Relaxed structures: HfZrO4

Hydrostatic pressure was applied to HfZrO4. The atoms and the lattice relaxed at each pressure.

HfZrO4 (P-4m2), at 3 GPa, relaxed in PBEsol (Quantum ESPRESSO):
{"group": "P-4m2", "cell": {"a": 3.553, "c": 5.123}, "sites": [["Hf", "1a", 0, 0, 0], ["O", "2g", 0, 0.5, 0.2943], ["O", "2g", 0, 0.5, 0.798], ["Zr", "1c", 0.5, 0.5, 0.5]]}

HfZrO4 (P-4m2), at 6 GPa, relaxed in PBEsol (Quantum ESPRESSO):
{"group": "P-4m2", "cell": {"a": 3.54, "c": 5.089}, "sites": [["Hf", "1a", 0, 0, 0], ["O", "2g", 0, 0.5, 0.2911], ["O", "2g", 0, 0.5, 0.7948], ["Zr", "1c", 0.5, 0.5, 0.5]]}

HfZrO4 (P-4m2), at 9 GPa, relaxed in PBEsol (Quantum ESPRESSO):
{"group": "P-4m2", "cell": {"a": 3.527, "c": 5.059}, "sites": [["Hf", "1a", 0, 0, 0], ["O", "2g", 0, 0.5, 0.2881], ["O", "2g", 0, 0.5, 0.7918], ["Zr", "1c", 0.5, 0.5, 0.5]]}
